Relaxed structures from a DFT study of Be on Zr's site in ZrO2 (P21/c)

They can include metastable forms and reference structures, such as a clean host or a free molecule. Learned potentials proposed many of the starting structures, and made any amorphous part.

A periodic cell (BeO48Zr23, charge -2), relaxed in r2SCAN:
72
Lattice="6.0144 -5.2253 -5.2696 6.0144 5.2253 -5.2696 3.4302 0 10.5104" pbc="T T T"
O 8.462 0.833 -7.061
Zr 10.271 -0.211 -6.832
Zr 7.326 -2.885 -6.35
Zr 7.303 2.422 -6.363
O 9.045 -1.734 -6.059
O 10.914 1.256 -5.335
O 6.175 3.863 -5.285
O 6.257 -1.281 -5.145
O 11.407 -1.273 -5.14
O 8.105 -3.513 -4.464
O 8.07 1.778 -4.425
Zr 9.813 -2.37 -4.19
Zr 9.8 2.855 -4.169
Zr 4.733 -2.489 -4.148
Zr 6.894 0.213 -3.758
Zr 12.047 0.221 -3.737
O 8.641 -0.864 -3.454
O 5.334 1.295 -2.776
O 10.47 1.359 -2.75
O 5.169 -3.8 -2.618
O 5.875 -1.341 -2.526
O 10.952 -1.329 -2.519
O 5.685 3.771 -2.459
O 7.744 -4.287 -1.954
O 12.821 0.904 -1.867
O 2.535 0.86 -1.835
O 7.666 0.886 -1.831
Zr 4.257 -0.251 -1.552
Zr 9.374 -0.223 -1.53
Zr 14.587 -0.213 -1.529
Zr 6.453 -2.887 -1.153
Zr 6.45 2.39 -1.138
O 3.066 -1.764 -0.828
O 8.193 -1.735 -0.828
O 8.198 3.506 -0.838
O 4.905 1.258 -0.14
O 10.041 1.266 -0.126
O 5.391 -1.283 0.101
O 10.51 -1.275 0.117
O 7.27 -3.563 0.736
O 7.236 1.722 0.797
O 12.371 1.717 0.797
Zr 8.957 -2.41 1.079
Zr 8.955 2.837 1.092
Zr 6.045 0.223 1.506
Zr 11.184 0.216 1.536
O 7.75 -0.916 1.809
O 12.88 -0.888 1.801
O 2.721 -0.752 1.774
Be 1.875 0.544 1.78
O 7.761 4.32 1.824
O 9.666 -3.912 2.444
O 9.585 1.349 2.498
O 4.495 1.36 2.49
O 10.072 -1.374 2.742
O 10.132 3.879 2.684
O 4.97 -1.344 2.757
O 6.815 0.893 3.413
Zr 8.526 -0.249 3.738
Zr 3.415 -0.237 3.756
Zr 5.633 2.402 4.148
Zr 5.626 -2.848 4.161
O 7.299 -1.696 4.456
O 7.258 3.575 4.456
O 9.076 -3.842 4.977
O 9.187 1.23 5.129
O 4.064 1.263 5.118
O 4.523 -1.278 5.368
O 6.409 1.724 6.04
Zr 8.149 2.895 6.344
Zr 5.242 0.21 6.76
O 6.944 -0.922 7.069

A periodic cell (BeO48Zr23), relaxed in r2SCAN:
72
Lattice="6.0144 -5.2253 -5.2696 6.0144 5.2253 -5.2696 3.4302 0 10.5104" pbc="T T T"
O 8.476 0.83 -7.07
Zr 10.271 -0.181 -6.817
Zr 7.35 2.403 -6.371
O 9.013 -1.84 -5.947
O 10.941 1.254 -5.318
O 11.399 -1.268 -5.159
O 6.297 -1.245 -5.187
O 6.334 4.009 -5.085
O 8.139 1.676 -4.504
Zr 4.775 -2.457 -4.152
Zr 9.827 2.816 -4.163
Zr 9.931 -2.338 -4.147
Zr 6.914 0.231 -3.765
Zr 12.119 0.252 -3.748
Be 7.078 4.686 -3.734
O 7.451 -4.078 -3.608
O 8.627 -0.954 -3.426
O 5.363 1.388 -2.764
O 10.538 1.354 -2.745
O 5.857 -1.283 -2.551
O 5.055 -3.743 -2.544
O 11.007 -1.317 -2.541
O 5.892 3.965 -2.549
O 7.802 -4.105 -2.147
O 7.729 0.962 -1.888
O 12.92 1 -1.931
O 2.499 0.897 -1.795
Zr 4.219 -0.211 -1.554
Zr 9.401 -0.2 -1.548
Zr 14.625 -0.164 -1.524
Zr 6.395 -2.806 -1.167
Zr 6.505 2.418 -1.147
O 3.063 -1.726 -0.798
O 8.157 -1.644 -0.818
O 8.157 3.624 -0.752
O 4.909 1.285 -0.145
O 10.082 1.294 -0.141
O 5.392 -1.278 0.089
O 10.54 -1.256 0.077
O 7.355 -3.644 0.563
O 7.274 1.711 0.739
O 12.452 1.68 0.754
Zr 8.955 -2.389 0.996
Zr 8.972 2.871 1.097
Zr 6.076 0.228 1.471
Zr 11.209 0.243 1.5
O 7.73 -0.953 1.827
O 2.533 -1.075 1.92
O 12.879 -0.947 1.888
O 7.764 4.303 1.882
O 9.666 -3.881 2.378
O 4.503 1.354 2.446
O 9.632 1.358 2.475
O 4.952 -1.312 2.732
O 10.07 -1.331 2.674
O 10.128 3.902 2.739
O 6.85 0.947 3.365
Zr 3.402 -0.236 3.668
Zr 8.521 -0.205 3.72
Zr 10.696 -2.766 3.995
Zr 5.673 2.415 4.142
Zr 5.656 -2.815 4.159
O 7.315 -1.642 4.487
O 7.368 3.599 4.495
O 9.196 -3.784 4.956
O 4.093 1.286 5.048
O 9.196 1.301 5.119
O 4.529 -1.261 5.362
O 6.424 1.736 6.027
Zr 8.156 2.907 6.358
Zr 5.245 0.221 6.734
O 6.937 -0.901 7.077

A periodic cell (BeO48Zr23, charge +2), relaxed in r2SCAN:
72
Lattice="6.0144 -5.2253 -5.2696 6.0144 5.2253 -5.2696 3.4302 0 10.5104" pbc="T T T"
Be 12.193 -0.122 -8.885
O 8.551 0.944 -7.051
Zr 10.207 -0.287 -6.785
Zr 7.362 2.439 -6.321
O 9.033 -1.789 -5.955
O 10.927 1.268 -5.426
O 11.434 -1.279 -5.171
O 6.258 -1.246 -5.155
O 6.132 4.158 -4.983
O 8.158 -3.619 -4.317
O 8.1 1.839 -4.344
Zr 9.955 2.655 -4.259
Zr 9.95 -2.378 -4.125
Zr 12.166 0.169 -3.763
Zr 6.943 0.205 -3.739
O 8.683 -0.891 -3.457
O 5.401 -4.037 -2.826
O 10.565 1.273 -2.781
O 5.372 1.32 -2.748
O 5.838 -1.381 -2.558
O 11.033 -1.37 -2.534
O 5.819 3.894 -2.517
O 7.87 -4.294 -2.049
O 12.906 0.941 -1.926
O 7.692 0.842 -1.814
O 2.558 0.915 -1.815
Zr 4.254 -0.218 -1.526
Zr 9.418 -0.243 -1.545
Zr 14.597 -0.187 -1.496
Zr 6.472 -2.823 -1.204
Zr 6.526 2.385 -1.147
O 8.227 -1.787 -0.874
O 8.242 3.548 -0.916
O 3.007 -1.598 -0.605
O 4.947 1.258 -0.115
O 10.082 1.264 -0.149
O 5.464 -1.33 0.052
O 10.533 -1.289 0.107
O 7.341 -3.664 0.572
O 12.437 1.635 0.731
O 7.282 1.721 0.761
Zr 8.969 -2.428 1.054
Zr 8.998 2.802 1.106
Zr 6.094 0.213 1.474
Zr 11.195 0.206 1.518
O 7.732 -0.985 1.822
O 1.846 0.48 1.793
O 7.82 4.289 1.828
O 12.859 -0.971 1.895
O 9.675 -3.907 2.444
O 4.497 1.302 2.504
O 9.641 1.328 2.49
O 4.737 -1.364 2.627
O 10.085 -1.359 2.733
O 10.131 3.875 2.805
O 6.83 0.878 3.369
Zr 8.538 -0.224 3.733
Zr 3.543 -0.214 3.85
Zr 10.715 -2.839 4.094
Zr 5.66 -2.881 4.15
Zr 5.69 2.39 4.152
O 7.28 -1.66 4.484
O 7.358 3.512 4.462
O 9.142 -3.796 4.985
O 4.117 1.25 5.141
O 9.253 1.311 5.13
O 4.566 -1.293 5.392
O 6.446 1.655 6.022
Zr 8.154 -2.464 6.327
Zr 8.112 2.818 6.362
Zr 5.261 0.196 6.818
O 6.9 -0.995 7.17

A periodic cell (BeO48Zr23, charge -1, atomic moments summing to 0.9 μB), relaxed in r2SCAN:
72
Lattice="6.0144 -5.2253 -5.2696 6.0144 5.2253 -5.2696 3.4302 0 10.5104" pbc="T T T"
O 8.488 0.866 -7.061
Zr 10.278 -0.215 -6.8
Zr 7.304 -2.869 -6.376
Zr 7.35 2.418 -6.378
O 9.004 -1.75 -6.018
O 10.908 1.252 -5.322
O 11.347 -1.312 -5.104
O 6.251 -1.236 -5.145
O 6.435 4.161 -5.104
O 8.047 -3.789 -4.533
O 8.113 1.732 -4.459
Zr 9.733 -2.465 -4.176
Zr 4.728 -2.469 -4.14
Zr 9.817 2.827 -4.144
Zr 4.768 2.943 -4.125
Zr 6.907 0.233 -3.752
Zr 12.033 0.174 -3.735
O 8.592 -0.959 -3.416
O 5.348 1.325 -2.78
O 10.476 1.336 -2.744
O 5.2 -3.796 -2.606
O 10.957 -1.35 -2.499
O 5.845 -1.306 -2.523
O 5.71 3.808 -2.424
O 2.532 0.889 -1.865
O 12.824 0.908 -1.88
O 7.686 0.908 -1.848
O 7.721 -4.249 -1.715
Zr 4.246 -0.215 -1.563
Zr 9.378 -0.229 -1.524
Zr 14.597 -0.157 -1.54
Zr 6.379 -2.805 -1.122
Zr 6.466 2.398 -1.114
O 3.066 -1.717 -0.794
O 8.164 -1.685 -0.782
O 8.191 3.521 -0.81
O 4.904 1.25 -0.139
O 10.051 1.268 -0.124
O 5.382 -1.28 0.121
O 10.541 -1.268 0.115
O 7.289 -3.589 0.709
O 7.249 1.714 0.797
O 12.379 1.728 0.799
Be 1.552 -0.114 0.946
Zr 8.969 -2.391 1.065
Zr 8.962 2.846 1.099
Zr 6.058 0.225 1.51
Zr 11.19 0.226 1.531
O 2.598 -0.865 1.816
O 7.741 -0.933 1.84
O 12.895 -0.883 1.828
O 7.754 4.318 1.836
O 9.667 -3.903 2.423
O 4.487 1.322 2.487
O 9.608 1.349 2.497
O 4.948 -1.354 2.739
O 10.073 -1.352 2.732
O 10.123 3.888 2.722
O 6.831 0.92 3.409
Zr 3.398 -0.238 3.707
Zr 8.53 -0.221 3.745
Zr 5.632 -2.834 4.169
Zr 5.68 2.418 4.162
O 7.283 -1.656 4.469
O 7.428 3.555 4.483
O 9.036 -3.772 4.952
O 4.102 1.282 5.088
O 9.213 1.339 5.122
O 4.514 -1.266 5.364
O 6.443 1.765 6.054
Zr 5.253 0.23 6.732
O 6.927 -0.908 7.071

A periodic cell (BeO48Zr23, charge +1, atomic moments summing to 0.9 μB), relaxed in r2SCAN:
72
Lattice="6.0144 -5.2253 -5.2696 6.0144 5.2253 -5.2696 3.4302 0 10.5104" pbc="T T T"
Be 12.596 0.15 -8.113
O 8.531 0.868 -7.038
Zr 10.187 -0.283 -6.788
Zr 7.317 2.46 -6.353
O 9.043 -1.812 -5.992
O 10.911 1.248 -5.381
O 6.198 3.883 -5.281
O 6.278 -1.296 -5.159
O 11.436 -1.282 -5.181
O 8.124 -3.67 -4.36
O 8.074 1.854 -4.331
Zr 9.925 2.669 -4.269
Zr 9.962 -2.37 -4.155
Zr 6.926 0.191 -3.746
Zr 12.149 0.198 -3.743
O 8.676 -0.908 -3.486
O 10.526 1.294 -2.761
O 5.381 1.37 -2.754
O 5.416 -3.955 -2.731
O 5.862 -1.37 -2.55
O 11.029 -1.361 -2.553
O 5.899 3.941 -2.534
O 12.845 0.876 -1.855
O 7.662 0.775 -1.789
O 2.537 0.868 -1.808
O 7.593 -4.547 -1.661
Zr 4.27 -0.225 -1.553
Zr 9.426 -0.239 -1.55
Zr 14.62 -0.211 -1.541
Zr 6.512 -2.819 -1.132
Zr 6.537 2.381 -1.15
O 8.307 3.407 -0.958
O 8.291 -1.846 -0.9
O 3.06 -1.687 -0.721
O 4.921 1.255 -0.117
O 10.081 1.26 -0.139
O 5.454 -1.298 0.057
O 10.547 -1.265 0.106
O 7.217 -3.441 0.819
O 12.411 1.702 0.77
O 7.232 1.77 0.796
Zr 8.974 -2.397 1.084
Zr 9.005 2.808 1.06
O 1.932 0.291 1.373
Zr 6.055 0.22 1.486
Zr 11.213 0.22 1.521
O 7.77 -0.868 1.77
O 7.85 4.359 1.75
O 12.907 -0.936 1.865
O 9.681 -3.897 2.437
O 4.429 1.333 2.516
O 9.632 1.341 2.49
O 4.685 -1.33 2.596
O 10.086 -1.357 2.728
O 10.167 3.868 2.673
O 6.778 0.854 3.402
Zr 8.526 -0.219 3.726
Zr 3.43 -0.148 3.829
Zr 5.635 -2.855 4.138
Zr 10.704 -2.859 4.072
Zr 5.666 2.402 4.171
O 7.308 -1.705 4.425
O 7.303 3.549 4.442
O 9.139 -3.847 4.972
O 9.233 1.231 5.127
O 4.078 1.265 5.16
O 4.566 -1.256 5.327
O 6.45 1.709 6.031
Zr 8.185 -2.49 6.324
Zr 8.181 2.882 6.316
Zr 5.278 0.199 6.773
O 6.966 -0.932 7.083

A periodic cell (BeO48Zr23, charge +1, atomic moments summing to 0.9 μB), relaxed in r2SCAN:
72
Lattice="6.0144 -5.2253 -5.2696 6.0144 5.2253 -5.2696 3.4302 0 10.5104" pbc="T T T"
O 8.523 0.855 -7.086
Zr 10.266 -0.208 -6.821
Zr 7.357 2.412 -6.377
O 9.031 -1.828 -5.948
O 10.926 1.275 -5.357
O 6.302 -1.243 -5.196
O 11.435 -1.24 -5.177
O 6.327 3.977 -5.074
O 8.131 1.689 -4.498
Zr 10 -2.298 -4.164
Zr 9.817 2.817 -4.173
Zr 6.924 0.222 -3.771
Zr 12.139 0.269 -3.751
Be 7.006 4.514 -3.674
O 7.229 -4.206 -3.415
O 8.632 -0.98 -3.43
O 5.365 1.364 -2.768
O 10.538 1.356 -2.761
O 5.163 -3.783 -2.61
O 5.842 -1.289 -2.56
O 11.033 -1.304 -2.551
O 5.902 3.917 -2.551
O 7.765 -4.121 -2.091
O 7.736 0.946 -1.89
O 12.921 0.992 -1.917
O 2.493 0.905 -1.786
Zr 4.209 -0.191 -1.566
Zr 9.415 -0.2 -1.555
Zr 14.625 -0.16 -1.508
Zr 6.378 -2.738 -1.116
Zr 6.524 2.395 -1.149
O 3.075 -1.728 -0.809
O 8.162 -1.648 -0.824
O 8.174 3.609 -0.769
O 4.912 1.298 -0.144
O 10.089 1.293 -0.146
O 5.388 -1.259 0.089
O 10.545 -1.255 0.068
O 7.333 -3.592 0.596
O 12.46 1.69 0.745
O 7.268 1.727 0.752
Zr 8.962 -2.374 1.004
Zr 8.972 2.87 1.1
Zr 6.075 0.239 1.48
Zr 11.222 0.248 1.491
O 7.736 -0.93 1.816
O 2.531 -1.026 1.897
O 12.894 -0.947 1.882
O 7.786 4.33 1.867
O 9.659 -3.864 2.386
O 4.472 1.365 2.439
O 9.651 1.363 2.475
O 4.955 -1.312 2.722
O 10.079 -1.313 2.666
O 10.13 3.913 2.746
O 6.834 0.947 3.366
Zr 3.434 -0.257 3.684
Zr 8.522 -0.184 3.707
Zr 10.696 -2.753 3.982
Zr 5.659 -2.82 4.15
Zr 5.664 2.422 4.142
O 7.321 -1.638 4.473
O 7.368 3.587 4.485
O 9.232 -3.784 4.981
O 4.072 1.279 5.045
O 9.198 1.294 5.112
O 4.534 -1.262 5.356
O 6.403 1.735 6.026
Zr 8.178 -2.415 6.321
Zr 8.136 2.87 6.344
Zr 5.221 0.222 6.739
O 6.925 -0.886 7.068

A periodic cell (BeO48Zr23), relaxed in r2SCAN:
72
Lattice="6.0144 -5.2253 -5.2696 6.0144 5.2253 -5.2696 3.4302 0 10.5104" pbc="T T T"
O 8.484 0.788 -7.042
Zr 10.297 -0.154 -6.835
Zr 7.35 2.408 -6.375
O 9.061 -1.841 -5.962
O 10.943 1.27 -5.315
O 6.202 3.858 -5.329
O 6.293 -1.302 -5.157
O 11.463 -1.233 -5.187
O 6.997 -4.001 -4.506
O 8.117 1.733 -4.458
Zr 10.025 -2.294 -4.166
Zr 9.805 2.883 -4.162
Zr 4.718 -2.385 -4.081
Zr 6.932 0.215 -3.761
Zr 12.114 0.291 -3.727
O 8.654 -0.96 -3.451
O 5.381 1.407 -2.76
O 10.529 1.377 -2.735
O 5.076 -3.74 -2.565
O 5.953 4.005 -2.595
O 5.869 -1.284 -2.519
O 11.032 -1.295 -2.545
O 7.626 -4.35 -1.951
O 7.717 0.902 -1.861
O 12.919 0.947 -1.857
O 2.526 0.895 -1.8
Zr 4.256 -0.199 -1.525
Zr 9.413 -0.215 -1.544
Zr 6.464 -2.855 -1.151
Zr 6.527 2.421 -1.169
O 3.085 -1.744 -0.834
O 8.219 -1.722 -0.843
O 8.239 3.517 -0.84
O 4.909 1.313 -0.131
O 10.085 1.279 -0.137
O 10.547 -1.252 0.093
O 5.392 -1.242 0.102
O 7.299 -3.516 0.733
O 7.256 1.738 0.752
O 12.409 1.738 0.806
Zr 8.977 -2.381 1.056
Zr 9.008 2.826 1.052
Zr 6.076 0.228 1.494
Zr 11.232 0.227 1.517
O 2.581 -0.856 1.819
O 7.778 -0.888 1.803
O 7.782 4.303 1.811
O 12.931 -0.923 1.856
Be 1.158 -0.12 2.054
O 9.653 -3.884 2.477
O 9.636 1.346 2.485
O 4.475 1.391 2.472
O 10.164 3.871 2.648
O 10.112 -1.353 2.715
O 4.956 -1.303 2.726
O 6.822 0.898 3.408
Zr 3.385 -0.185 3.691
Zr 8.544 -0.22 3.727
Zr 8.584 4.919 3.665
Zr 10.763 -2.803 4.07
Zr 5.653 -2.809 4.156
Zr 5.644 2.397 4.163
O 7.375 -1.718 4.463
O 7.275 3.568 4.458
O 9.195 -3.937 5.136
O 9.209 1.227 5.132
O 4.059 1.287 5.117
O 4.557 -1.245 5.336
O 6.418 1.738 6.041
Zr 8.184 2.904 6.315
Zr 5.227 0.234 6.752
O 6.954 -0.853 7.076

A periodic cell (BeO96Zr47, charge -2), relaxed in r2SCAN:
144
Lattice="-4.2916 10.4506 -5.2504 -4.2916 -10.4506 -5.2504 -6.8758 0 10.5295" pbc="T T T"
O -8.88 -1.455 -7.703
O -6.846 0.929 -7.193
O -6.913 -4.35 -7.07
Zr -10.295 -0.21 -6.819
Zr -8.124 -2.838 -6.373
Zr -8.122 2.348 -6.402
O -6.375 -1.734 -6.077
O -6.374 3.483 -6.075
O -4.642 -9.067 -5.5
O -4.532 -3.958 -5.367
O -4.512 1.255 -5.366
O -4.524 6.457 -5.368
O -9.676 1.251 -5.319
O -9.189 -1.276 -5.112
O -7.321 1.68 -4.491
O -7.352 -3.489 -4.424
O -7.339 6.959 -4.431
Zr -10.768 -2.391 -4.152
Zr -5.627 2.818 -4.166
Zr -5.564 8.117 -4.153
Zr -5.563 -7.706 -4.136
Zr -5.625 -2.401 -4.142
Zr -8.51 -5.025 -3.721
Zr -3.388 -5.01 -3.73
Zr -8.545 0.213 -3.722
Zr -3.37 0.212 -3.708
Zr -3.389 5.439 -3.733
Zr -8.524 5.452 -3.736
O -6.787 -6.116 -3.436
O -11.943 -0.872 -3.429
O -6.811 -0.883 -3.435
O -6.821 4.317 -3.438
O -4.962 6.517 -2.758
O -10.104 -3.886 -2.734
O -4.961 -3.882 -2.74
O -10.112 1.344 -2.719
O -4.972 1.334 -2.748
O -5.114 -9.016 -2.612
O -4.432 -6.55 -2.514
O -4.488 -1.351 -2.507
O -9.63 -1.349 -2.489
O -9.632 3.875 -2.504
O -4.477 3.862 -2.517
O -7.78 -4.363 -1.796
O -2.623 -4.345 -1.813
O -12.927 0.866 -1.804
O -7.78 0.877 -1.808
O -2.647 0.864 -1.81
O -7.783 6.084 -1.803
Zr -6.039 -5.464 -1.535
Zr -11.211 -0.223 -1.502
Zr -6.048 -0.224 -1.521
Zr -6.041 5.002 -1.533
Zr -8.975 -2.844 -1.089
Zr -3.804 -2.83 -1.084
Zr -8.968 2.393 -1.091
Zr -3.803 2.387 -1.098
Zr -8.949 7.622 -1.094
O -7.235 -6.969 -0.808
O -12.372 -1.764 -0.811
O -7.248 -1.746 -0.81
O -2.153 -1.69 -0.806
O -7.236 3.479 -0.811
O -2.115 3.517 -0.815
O -7.242 8.711 -0.799
O -10.55 -3.956 -0.093
O -5.398 -3.966 -0.111
O -10.535 1.267 -0.1
O -5.402 1.267 -0.116
O -10.538 6.493 -0.101
O -5.387 6.487 -0.117
O -10.062 -6.493 0.132
O -4.902 -6.506 0.11
O -10.059 -1.273 0.142
O -4.931 -1.272 0.122
O -10.051 3.959 0.129
O -4.914 3.957 0.115
O -8.212 -8.705 0.825
O -8.221 -3.492 0.833
O -13.35 1.716 0.837
O -8.215 1.738 0.831
O -3.083 1.75 0.827
O -8.213 6.964 0.832
O -13.381 -3.46 0.86
Zr -6.475 -7.624 1.105
Zr -11.669 -2.36 1.132
Zr -6.485 -2.404 1.11
Zr -11.639 2.846 1.111
Zr -6.48 2.833 1.108
Zr -9.41 -5.013 1.546
Zr -9.406 0.221 1.542
Zr -4.246 0.217 1.528
Zr -9.398 5.452 1.552
O -7.666 -6.099 1.821
O -7.672 -0.876 1.817
O -2.545 -0.872 1.802
O -12.731 -0.747 1.792
Be -13.583 0.546 1.801
O -12.806 4.368 1.824
O -7.666 4.353 1.817
O -10.972 -3.872 2.531
O -5.817 -3.889 2.517
O -5.84 1.343 2.512
O -10.952 1.363 2.533
O -10.976 6.581 2.531
O -5.352 -1.357 2.744
O -5.338 3.876 2.748
O -10.463 9.112 2.719
O -10.493 -6.585 2.768
O -10.478 -1.344 2.789
O -10.486 3.89 2.763
O -8.646 -4.358 3.462
O -3.534 0.841 3.46
O -8.642 0.864 3.464
O -8.652 6.084 3.469
Zr -6.914 -5.454 3.742
Zr -6.907 -0.223 3.735
Zr -6.919 5.014 3.737
Zr -12.072 -5.462 3.761
Zr -12.042 -0.238 3.784
Zr -12.072 4.999 3.758
Zr -4.668 2.382 4.149
Zr -9.855 -8.109 4.205
Zr -9.829 -2.842 4.177
Zr -9.823 2.394 4.169
Zr -9.861 7.656 4.183
O -8.095 -1.743 4.449
O -8.087 3.474 4.446
O -8.099 -6.965 4.461
O -6.246 1.268 5.139
O -10.983 9.095 5.269
O -10.91 -6.485 5.393
O -10.915 -1.283 5.409
O -5.766 -1.27 5.364
O -10.913 3.933 5.391
O -9.072 -3.485 6.089
O -9.067 1.737 6.092
Zr -7.34 -2.386 6.372
Zr -7.333 2.826 6.377
Zr -5.095 0.214 6.776
O -8.521 -0.878 7.091
O -8.521 4.352 7.074
O -6.656 1.327 7.748
Zr -7.739 -0.216 9.046

A periodic cell (BeO96Zr47), relaxed in r2SCAN:
144
Lattice="-4.2916 10.4506 -5.2504 -4.2916 -10.4506 -5.2504 -6.8758 0 10.5295" pbc="T T T"
Be -7.508 -0.553 -8.979
O -8.679 -1.278 -7.798
O -6.788 1.111 -7.388
O -6.904 -4.292 -7.097
Zr -10.31 -0.182 -6.796
Zr -8.113 -2.801 -6.363
Zr -8.189 2.414 -6.378
O -6.437 -1.626 -5.988
O -6.43 3.546 -6.032
O -4.563 -9.043 -5.507
O -4.54 -3.953 -5.371
O -4.532 1.247 -5.411
O -4.532 6.497 -5.369
O -9.692 1.261 -5.271
O -9.2 -1.266 -5.145
O -7.266 1.576 -4.623
O -7.331 -3.507 -4.464
O -7.324 6.945 -4.441
Zr -10.771 -2.387 -4.156
Zr -5.638 2.811 -4.184
Zr -5.554 -7.697 -4.124
Zr -5.625 -2.384 -4.134
Zr -5.58 8.111 -4.139
Zr -8.509 -5.018 -3.737
Zr -3.398 -5.009 -3.732
Zr -8.537 0.208 -3.717
Zr -3.379 0.206 -3.734
Zr -8.532 5.447 -3.72
Zr -3.401 5.442 -3.738
O -6.796 -6.129 -3.425
O -11.969 -0.873 -3.411
O -6.833 -0.925 -3.375
O -6.853 4.272 -3.408
O -4.952 1.336 -2.762
O -10.1 -3.888 -2.747
O -4.949 -3.872 -2.733
O -10.114 1.334 -2.697
O -4.961 6.594 -2.742
O -5.213 -8.957 -2.53
O -4.445 -6.515 -2.516
O -9.638 -1.344 -2.502
O -4.466 -1.337 -2.5
O -9.659 3.871 -2.476
O -4.489 3.888 -2.516
O -7.741 0.936 -1.859
O -7.768 -4.334 -1.82
O -2.597 -4.313 -1.843
O -2.617 0.884 -1.829
O -7.776 6.102 -1.821
O -12.986 0.869 -1.724
Zr -6.062 -5.451 -1.533
Zr -11.233 -0.221 -1.499
Zr -6.038 -0.222 -1.515
Zr -6.05 4.998 -1.521
Zr -8.968 -2.829 -1.102
Zr -3.786 -2.83 -1.086
Zr -8.966 2.381 -1.092
Zr -3.796 2.396 -1.104
Zr -8.958 7.613 -1.095
O -7.26 -6.947 -0.769
O -12.391 -1.749 -0.786
O -7.254 -1.713 -0.778
O -2.049 -1.709 -0.789
O -7.264 3.511 -0.784
O -2.116 3.534 -0.798
O -7.241 8.71 -0.802
O -12.461 3.382 -0.656
O -10.526 -3.966 -0.12
O -5.374 -3.959 -0.111
O -10.573 1.267 -0.084
O -5.385 1.275 -0.118
O -10.539 6.469 -0.101
O -5.378 6.497 -0.123
O -10.074 -6.494 0.122
O -4.917 -6.513 0.124
O -10.068 -1.275 0.131
O -4.902 -1.271 0.126
O -4.917 3.954 0.115
O -10.095 3.934 0.164
O -8.201 -3.514 0.824
O -8.213 1.715 0.808
O -3.048 1.716 0.808
O -8.207 6.962 0.82
O -8.231 -8.715 0.852
Zr -6.496 -7.637 1.13
Zr -11.647 -2.425 1.115
Zr -6.473 -2.409 1.113
Zr -6.478 2.83 1.105
Zr -11.566 2.851 1.175
Zr -9.4 -5.009 1.526
Zr -9.383 0.196 1.527
Zr -4.239 0.222 1.535
Zr -9.385 5.467 1.546
O -13.978 1.131 1.679
O -7.672 -0.9 1.831
O -2.521 -0.889 1.842
O -7.678 4.338 1.823
O -7.717 -6.157 1.893
O -12.919 -1.094 1.934
O -12.863 4.251 1.871
O -10.956 -3.894 2.524
O -5.841 -3.919 2.527
O -10.966 1.326 2.502
O -5.834 1.333 2.503
O -10.974 6.563 2.527
O -10.529 -6.575 2.73
O -5.349 -1.369 2.748
O -5.339 3.872 2.744
O -10.507 -1.342 2.761
O -10.494 3.874 2.758
O -10.496 9.111 2.775
O -8.646 0.859 3.447
O -8.632 6.115 3.432
O -8.661 -4.394 3.479
O -3.542 0.836 3.477
Zr -12.065 -0.266 3.701
Zr -6.909 -0.232 3.738
Zr -6.906 5.008 3.724
Zr -6.951 -5.481 3.771
Zr -12.106 -5.437 3.759
Zr -12.086 5 3.764
Zr -9.942 -8.024 4.067
Zr -9.828 -2.846 4.178
Zr -9.832 2.368 4.163
Zr -4.678 2.383 4.157
Zr -9.839 7.622 4.178
O -8.114 3.491 4.439
O -8.103 -1.751 4.454
O -6.255 1.262 5.126
O -10.894 -6.49 5.377
O -10.92 -1.291 5.384
O -5.778 -1.279 5.387
O -10.941 3.939 5.382
O -10.84 9.218 5.458
O -9.05 6.887 6.035
O -9.061 -3.516 6.074
O -9.085 1.727 6.063
Zr -7.369 2.836 6.333
Zr -7.353 -2.393 6.384
Zr -5.113 0.204 6.784
O -8.528 -0.883 7.097
O -8.557 4.333 7.091
O -6.686 1.339 7.711
Zr -7.741 -0.184 9.042
